Computed properties of Fe5GaCd2 (P4/mmm)

Fe5GaCd2 was derived from Fe5GaAl2 (I4/mmm) by rearranging the Al and Ga atoms into a pattern of space group P4/mmm, then replacing Al by Cd.

We optimised the atoms and lattice with plane-wave PBEsol in VASP, keeping the symmetry.

Computing times, on virtual CPUs of a shared Intel Xeon server
Method | k-points | One run
PBEsol (VASP) | 6×6×6 | not given
PBEsol+DMFT (w2dynamics) | 6×6×6 | 12 min on 16 CPUs
One run is the wall time to compute the 16-atom cell from scratch, at fixed geometry with those k-points, plus any analysis of its bands, orbitals and charges, which differs between methods. DMFT's k-points and times are for primitive cells, which can have fewer atoms, and one run covers its bands and all the iterations of its loop.

A machine-learned potential finds that this structure, once disturbed, distorts and gains at least 28 meV per atom. The density of states is a broadened average over interpolated bands, and can be 20% or more from the value at the Fermi level itself. Bulk Fe5GaCd2 was computed with parallel spins. At its relaxed geometry under PBEsol, one antiparallel start ends about 235 meV per magnetic atom higher, and no other order was tried.

The crystal is tetragonal, P4/mmm (No. 123), with a = 6.176 Å, c = 5.667 Å. Its sites are Cd 1b (0, 0, 1/2), 1c (1/2, 1/2, 0), 2f (0, 1/2, 0); Ga 2e (0, 1/2, 1/2); Fe 1a (0, 0, 0), 1d (1/2, 1/2, 1/2), 8r (0.258, 0.258, 0.280).

In PBEsol it is unstable against its elements.

Formation energy (eV/atom): PBEsol gives 0.262
Spin moment per atom (μB): PBEsol gives 1.41
Volume per atom (Å³): PBEsol gives 13.51
Density of states within 0.4 eV of E_F (states/eV per atom): PBEsol gives 0.88

It has no band gap in PBEsol, and the states at the Fermi level are mainly Fe d. The machine-learned potential SevenNet-0 has no result, as it relaxes the crystal to another structure. Dynamical mean-field theory (PBEsol+DMFT in w2dynamics; U = 6.6 eV and J = 0.82 eV on Fe d) describes the paramagnet at 600 K. Such results depend on U and J. The paramagnet is a metal whose carriers scatter off the localised d electrons of Fe, so no mass enhancement is given. It has unscreened d moments of up to 2.6 μB.